SnNbVS6 (Cm)

The starting structure is that of SnS2 (P-3m1), with 1/3 of the Sn replaced by V and 1/3 of the Sn replaced by Nb in one ordered arrangement.

Method
PBE+D3(BJ): plane-wave DFT, gave the structure
r2SCAN: meta-GGA DFT, at the PBE+D3(BJ) geometry
HSE06: hybrid DFT, at the PBE+D3(BJ) geometry

Computing times, on virtual CPUs of a shared Intel Xeon (Granite Rapids) server
Method | k-points | One run
PBE+D3(BJ) | 10×10×4 | 1.9 min on 8 CPUs
r2SCAN | 10×10×4 | 1.9 min on 6 CPUs
HSE06 | 6×6×3 | 6.9 min on 6 CPUs
One run is the wall time to compute the 9-atom cell from scratch, at fixed geometry with those k-points, plus any analysis of its bands, orbitals and charges, which differs between methods.

The density of states is a broadened average over interpolated bands, and can be 20% or more from the value at the Fermi level itself. The formation energy's elemental references include the S8 molecule. Bulk SnNbVS6 was computed with parallel spins. At its relaxed geometry under PBE+D3(BJ), the lower of two antiparallel starts ends within 15 meV per magnetic atom, so the true order is left open. The k-mesh alone can make changes of about 3% in the density of states, so its trend here is hardly resolved.

Properties
Formation energy (eV/atom): PBE+D3(BJ) gives −0.837
Spin moment per atom (μB): PBE+D3(BJ) gives 0.11, r2SCAN gives 0.19, HSE06 gives 0.22
Volume per atom (Å³): PBE+D3(BJ) gives 19.24
Density of states at E_F (states/eV per atom): PBE+D3(BJ) gives 0.42, r2SCAN gives 0.28

It has no band gap in PBE+D3(BJ), and the states at the Fermi level are mainly V d, S p and Nb d.

Structure
Monoclinic, Cm (No. 8), with a = 12.755 Å, b = 3.406 Å, c = 8.215 Å, β = 104.0°
S 2a (0.2016, 0, 0.146), 2a (0.7952, 0, 0.838), 2a (0.8724, 0, 0.471), 2a (0.4786, 0, 0.221), 2a (0.5139, 0, 0.778), 2a (0.1362, 0, 0.541)
V 2a (0.3257, 0, 0.647)
Nb 2a (0.6828, 0, 0.358)
Sn 2a (0.9936, 0, 0.000)